Relaxed structures: MoCS

In MoCS, one S atom in 12 was replaced by P or Cl. All runs used one cell of 36 atoms, in which the atoms and the lattice relaxed.

P substituting for S in MoCS (Cmc21), 1 in 12, relaxed in PBEsol (VASP):
36
Lattice="-4.5247 5.05 -4.5403 -4.5247 5.0456 4.5354 4.5247 5.05 -4.5403" pbc="T T T"
S -1.496 9.269 -7.247
C -1.507 8.106 -5.968
C -3.016 13.158 -5.969
C 1.508 8.065 -5.914
S -3.016 5.883 -4.957
S -0.004 5.886 -4.972
S 3.021 5.886 -4.972
S -1.51 10.94 -4.973
Mo -3.016 9.024 -4.623
Mo 0 9.018 -4.624
C -0.003 7.045 -3.692
C -3.016 7.055 -3.69
C -4.519 12.1 -3.69
P -3.016 4.163 -2.681
S -0.012 4.219 -2.706
S -4.526 9.255 -2.706
S -1.507 9.255 -2.706
Mo 1.508 6.126 -2.351
Mo -6.032 11.179 -2.356
Mo -4.528 6.126 -2.347
Mo -1.505 6.126 -2.347
Mo -3.016 11.167 -2.346
C -0.001 3.056 -1.428
C -4.506 8.101 -1.422
C -1.527 8.101 -1.422
S -3.016 5.886 -0.463
S 0.002 5.89 -0.433
Mo -1.509 3.968 -0.084
Mo -6.035 9.034 -0.092
Mo -3.016 9.021 -0.082
Mo 0.002 9.034 -0.092
C -1.505 1.995 0.849
C -3.016 7.038 0.836
C -6.039 7.05 0.85
S -3.016 4.218 1.832
Mo -4.526 6.129 2.184

Cl substituting for S in MoCS (Cmc21), 1 in 12, relaxed in PBEsol (VASP):
36
Lattice="-4.5174 5.0778 -4.5988 -4.5174 5.0317 4.5483 4.5174 5.0778 -4.5988" pbc="T T T"
S -1.502 9.313 -7.345
C -1.498 8.153 -6.057
C -3.012 13.204 -6.079
C 1.506 7.943 -5.792
S -3.012 5.942 -5.075
S -1.52 10.977 -5.068
S -0.01 5.891 -5.023
S 3.022 5.891 -5.023
Mo 0.002 9.029 -4.682
Mo -3.012 9.053 -4.712
C -3.012 7.076 -3.763
C -4.518 12.135 -3.779
C 0 7.068 -3.742
Cl -3.012 4.301 -2.82
S -4.526 9.303 -2.788
S -1.497 9.303 -2.788
S -0.004 4.235 -2.746
Mo 1.506 6.147 -2.395
Mo -4.52 6.176 -2.408
Mo -1.503 6.176 -2.408
Mo -6.02 11.212 -2.429
Mo -3.012 11.247 -2.383
C -0.008 3.075 -1.458
C -4.544 8.131 -1.5
C -1.479 8.131 -1.5
S -3.012 5.863 -0.453
S 0.015 5.899 -0.469
Mo -6.007 9.026 -0.153
Mo -0.016 9.026 -0.153
Mo -1.508 3.952 -0.083
Mo -3.012 9.025 -0.126
C -3.012 7.044 0.817
C -6.023 7.057 0.82
C -1.506 1.99 0.857
S -3.012 4.215 1.842
Mo -4.521 6.134 2.17
